Computed properties of Cd2Be2SeTe3 (P3m1)

Cd2Be2SeTe3 was built from Cd2Zn2SeTe3 (P3m1; itself made from CdTe by substitution) by replacing Zn by Mg, then replacing Mg by Be.

Structure relaxed by r2SCAN in the program VASP. Relaxed separately: the hybrid HSE06 (VASP) and PBEsol (VASP).

Computing times, on virtual CPUs of a shared Intel Xeon server
Method | k-points | One run
r2SCAN (VASP) | 6×6×2 | not given
r2SCAN (GPAW) | 6×6×2 | 2 min on 2 CPUs
PBEsol (VASP) | 6×6×2 | not given
GLLB-SC (GPAW) | 6×6×2 | 54 s on 2 CPUs
SCAN+rVV10 (VASP) | 6×6×2 | not given
B1WC (VASP) | 4×4×1 | not given
HSE06 (VASP) | 4×4×1 | not given
One run is the wall time to compute the 8-atom cell from scratch, at fixed geometry with those k-points, plus any analysis of its bands, orbitals and charges, which differs between methods. Semilocal runs correct the energies, forces and stresses of B1WC (VASP) and HSE06 (VASP) for a coarse k-mesh, and a single run's time leaves them out.

Spin-orbit coupling is left out of the properties listed below, though the crystal holds Te. The HSE06 k-mesh is coarse, which can put its gap about 0.1 eV off.

data_Cd2Be2SeTe3
_symmetry_space_group_name_H-M 'P3m1'
_symmetry_Int_Tables_number 156
_cell_length_a 4.201
_cell_length_b 4.201
_cell_length_c 14.252
_cell_angle_alpha 90
_cell_angle_beta 90
_cell_angle_gamma 120
loop_
_atom_site_label
_atom_site_fract_x
_atom_site_fract_y
_atom_site_fract_z
Be1 0.6667 0.3333 0.2528
Be2 0.6667 0.3333 0.7423
Se1 0.3333 0.6667 0.6999
Cd1 0.3333 0.6667 0.0042
Cd2 0.3333 0.6667 0.5158
Te1 0.3333 0.6667 0.1999
Te2 0.6667 0.3333 0.4233
Te3 0.6667 0.3333 0.9119

At 0 K, PBEsol finds no imaginary vibration at the zone centre, though the machine-learned potential SevenNet-l3i5 finds it unstable, with imaginary vibration in a supercell of 32 atoms (down to 56i cm⁻¹).

Property | r2SCAN | HSE06 | PBEsol
Band gap (eV) | 1.19 | 1.54 | 0.72
Formation energy (eV/atom) | −0.434 | −0.444 | −0.291
Volume per atom (Å³) | 27.23 | 27.04 | 26.45
Bulk modulus (GPa) | 48 | n/a | 49
Harmonic-mean electron mass (m_e) | 0.185 | 0.191 | 0.144
Harmonic-mean hole mass (m_e) | 0.34 | 0.34 | 0.27

In r2SCAN the gap is direct; the valence edge is mainly Te p.